Crystal record: TiNiZn2 (P4/mmm)

The starting structure is that of NiZn (Pm-3m), with half of the Ni replaced by Ti in one ordered arrangement.

Method
PBEsol: plane-wave DFT (VASP), gave the structure
SevenNet-0: machine-learned potential, relaxed for itself
r2SCAN: meta-GGA DFT (VASP), at the PBEsol geometry

Computing times, on virtual CPUs of a shared server
Method | k-points | One run
PBEsol (VASP) | 14×14×6 | 75 s on 1 CPU
r2SCAN (VASP) | 14×14×6 | 1.9 min on 4 CPUs
SevenNet-0 | n/a | under 1 s on 1 CPU
One run is the wall time to compute the 4-atom cell from scratch, at fixed geometry with those k-points, plus any analysis of its bands, orbitals and charges, which differs between methods.

The density of states is a broadened average over interpolated bands, and can be 20% or more from the value at the Fermi level itself. The properties listed below are for a state with no moment on Ni. The Fermi velocity is from interpolated bands, which at times puts it 10 to 20% too low.

Structure
The crystal is tetragonal, P4/mmm (No. 123), with a = 2.861 Å, c = 6.444 Å. Its sites are Ti 1a (0, 0, 0); Ni 1b (0, 0, 1/2); Zn 2h (1/2, 1/2, 0.283).

Stability
At 0 K, SevenNet-0 finds no imaginary vibration in a supercell of 64 atoms.

Properties
Formation energy (eV/atom): PBEsol gives −0.218, SevenNet-0 gives −0.258
Volume per atom (Å³): PBEsol gives 13.19, SevenNet-0 gives 13.68
Bulk modulus (GPa): SevenNet-0 gives 138
Density of states at E_F (states/eV per atom): PBEsol gives 0.87, r2SCAN gives 0.80
Mean Fermi velocity (10⁵ m/s): PBEsol gives 3.3, r2SCAN gives 3.6

It has no band gap in PBEsol, and the states at the Fermi level are mainly Ti d and Ni d.